Relaxed structures: RhSn

In RhSn, every Rh atom was replaced by Ru, Pt or Au. Each began in the structure of RhSn, and the atoms and the lattice relaxed within its symmetry.

RhSn (P213), relaxed in HSE06 (our DFT code):
{"group": "P2_13", "cell": {"a": 5.132}, "sites": [["Rh", "4a", 0.1071, 0.1071, 0.1071], ["Sn", "4a", 0.0896, 0.5896, 0.9104]]}

RhSn (P213), relaxed in HISS (our DFT code):
{"group": "P2_13", "cell": {"a": 5.106}, "sites": [["Rh", "4a", 0.1075, 0.1075, 0.1075], ["Sn", "4a", 0.0896, 0.5896, 0.9104]]}

RuSn (P213), relaxed in r2SCAN (our DFT code):
{"group": "P2_13", "cell": {"a": 5.156}, "sites": [["Ru", "4a", 0.1112, 0.1112, 0.1112], ["Sn", "4a", 0.0889, 0.5889, 0.9111]]}

RuSn (P213), relaxed in PBEsol (our DFT code):
{"group": "P2_13", "cell": {"a": 5.129}, "sites": [["Ru", "4a", 0.1099, 0.1099, 0.1099], ["Sn", "4a", 0.0896, 0.5896, 0.9104]]}

RuSn (P213), relaxed in BEEF-vdW (VASP):
{"group": "P2_13", "cell": {"a": 5.215}, "sites": [["Ru", "4a", 0.1105, 0.1105, 0.1105], ["Sn", "4a", 0.0895, 0.5895, 0.9105]]}

RuSn (P213), relaxed in HSE06 (our DFT code):
{"group": "P2_13", "cell": {"a": 5.132}, "sites": [["Ru", "4a", 0.1121, 0.1121, 0.1121], ["Sn", "4a", 0.0884, 0.5884, 0.9116]]}

RuSn (P213), relaxed in HISS (our DFT code):
{"group": "P2_13", "cell": {"a": 5.107}, "sites": [["Ru", "4a", 0.1122, 0.1122, 0.1122], ["Sn", "4a", 0.0888, 0.5888, 0.9112]]}

PtSn (P213), unstable to distortion according to a learned potential, relaxed in r2SCAN (our DFT code):
{"group": "P2_13", "cell": {"a": 5.441}, "sites": [["Pt", "4a", 0.0368, 0.0368, 0.0368], ["Sn", "4a", 0.041, 0.541, 0.959]]}

PtSn (P213), unstable to distortion according to a learned potential, relaxed in PBEsol (our DFT code):
{"group": "P2_13", "cell": {"a": 5.383}, "sites": [["Pt", "4a", 0.0484, 0.0484, 0.0484], ["Sn", "4a", 0.0519, 0.5519, 0.9481]]}

PtSn (P213), unstable to distortion according to a learned potential, relaxed in BEEF-vdW (VASP):
{"group": "P2_13", "cell": {"a": 5.522}, "sites": [["Pt", "4a", 0.0443, 0.0443, 0.0443], ["Sn", "4a", 0.0485, 0.5485, 0.9515]]}

PtSn (P213), unstable to distortion according to a learned potential, relaxed in HSE06 (our DFT code):
{"group": "P2_13", "cell": {"a": 5.396}, "sites": [["Pt", "4a", 0.0493, 0.0493, 0.0493], ["Sn", "4a", 0.0553, 0.5553, 0.9447]]}

PtSn (P213), unstable to distortion according to a learned potential, relaxed in HISS (our DFT code):
{"group": "P2_13", "cell": {"a": 5.37}, "sites": [["Pt", "4a", 0.0506, 0.0506, 0.0506], ["Sn", "4a", 0.058, 0.558, 0.942]]}

AuSn (Fm-3m), unstable to distortion according to a learned potential, relaxed in r2SCAN (our DFT code):
{"group": "Fm-3m", "cell": {"a": 5.691}, "sites": [["Au", "4a", 0, 0, 0], ["Sn", "4b", 0, 0, 0.5]]}

AuSn (Fm-3m), unstable to distortion according to a learned potential, relaxed in PBEsol (our DFT code):
{"group": "Fm-3m", "cell": {"a": 5.648}, "sites": [["Au", "4a", 0, 0, 0], ["Sn", "4b", 0, 0, 0.5]]}

AuSn (Fm-3m), unstable to distortion according to a learned potential, relaxed in BEEF-vdW (VASP):
{"group": "Fm-3m", "cell": {"a": 5.854}, "sites": [["Au", "4a", 0, 0, 0], ["Sn", "4b", 0, 0, 0.5]]}

AuSn (Fm-3m), unstable to distortion according to a learned potential, relaxed in HSE06 (our DFT code):
{"group": "Fm-3m", "cell": {"a": 5.702}, "sites": [["Au", "4a", 0, 0, 0], ["Sn", "4b", 0, 0, 0.5]]}

AuSn (Fm-3m), unstable to distortion according to a learned potential, relaxed in HISS (our DFT code):
{"group": "Fm-3m", "cell": {"a": 5.688}, "sites": [["Au", "4a", 0, 0, 0], ["Sn", "4b", 0, 0, 0.5]]}

PtSn (P213), held on the lattice of RhSn, relaxed in r2SCAN (our DFT code):
{"group": "P2_13", "cell": {"a": 5.154}, "sites": [["Pt", "4a", 0.0673, 0.0673, 0.0673], ["Sn", "4a", 0.073, 0.573, 0.927]]}

PtSn (P213), held on the lattice of RhSn, relaxed in PBEsol (our DFT code):
{"group": "P2_13", "cell": {"a": 5.13}, "sites": [["Pt", "4a", 0.0768, 0.0768, 0.0768], ["Sn", "4a", 0.0819, 0.5819, 0.9181]]}

PtSn (P213), held on the lattice of RhSn, relaxed in BEEF-vdW (VASP):
{"group": "P2_13", "cell": {"a": 5.228}, "sites": [["Pt", "4a", 0.0772, 0.0772, 0.0772], ["Sn", "4a", 0.0823, 0.5823, 0.9177]]}

PtSn (P213), held on the lattice of RhSn, relaxed in HSE06 (our DFT code):
{"group": "P2_13", "cell": {"a": 5.131}, "sites": [["Pt", "4a", 0.0777, 0.0777, 0.0777], ["Sn", "4a", 0.0842, 0.5842, 0.9158]]}

PtSn (P213), held on the lattice of RhSn, relaxed in HISS (our DFT code):
{"group": "P2_13", "cell": {"a": 5.106}, "sites": [["Pt", "4a", 0.0795, 0.0795, 0.0795], ["Sn", "4a", 0.0867, 0.5867, 0.9133]]}
